Relaxed structures: Nb

The amount of Mn in Nb was varied, by putting it in place of one Nb atom in cells of 32, 16 and 8 atoms. In each cell the atoms and the lattice relaxed.

Mn substituting for Nb in Nb (Im-3m), 3.12% Mn, relaxed in LDA (Quantum ESPRESSO):
{"group": "Fm-3m", "cell": {"a": 12.929}, "sites": [["Mn", "4a", 0, 0, 0], ["Nb", "4b", 0, 0, 0.5], ["Nb", "8c", 0.25, 0.25, 0.25], ["Nb", "24d", 0, 0.25, 0.25], ["Nb", "24e", 0, 0, 0.2504], ["Nb", "32f", 0.1211, 0.1211, 0.1211], ["Nb", "32f", 0.1263, 0.1263, 0.3737]]}

Mn substituting for Nb in Nb (Im-3m), 6.25% Mn, relaxed in LDA (Quantum ESPRESSO):
{"group": "Pm-3m", "cell": {"a": 6.432}, "sites": [["Mn", "1a", 0, 0, 0], ["Nb", "1b", 0.5, 0.5, 0.5], ["Nb", "3c", 0, 0.5, 0.5], ["Nb", "3d", 0, 0, 0.5], ["Nb", "8g", 0.2453, 0.2453, 0.2453]]}

Mn substituting for Nb in Nb (Im-3m), 12.5% Mn, relaxed in LDA (Quantum ESPRESSO):
{"group": "Im-3m", "cell": {"a": 6.375}, "sites": [["Mn", "2a", 0, 0, 0], ["Nb", "6b", 0, 0, 0.5], ["Nb", "8c", 0.25, 0.25, 0.25]]}

Mn substituting for Nb in Nb (Im-3m), 12.5% Mn, relaxed in PBE (VASP):
{"group": "Im-3m", "cell": {"a": 6.524}, "sites": [["Mn", "2a", 0, 0, 0], ["Nb", "6b", 0, 0, 0.5], ["Nb", "8c", 0.25, 0.25, 0.25]]}

Mn substituting for Nb in Nb (Im-3m), 12.5% Mn, relaxed in LAK (VASP):
{"group": "Im-3m", "cell": {"a": 6.593}, "sites": [["Mn", "2a", 0, 0, 0], ["Nb", "6b", 0, 0, 0.5], ["Nb", "8c", 0.25, 0.25, 0.25]]}
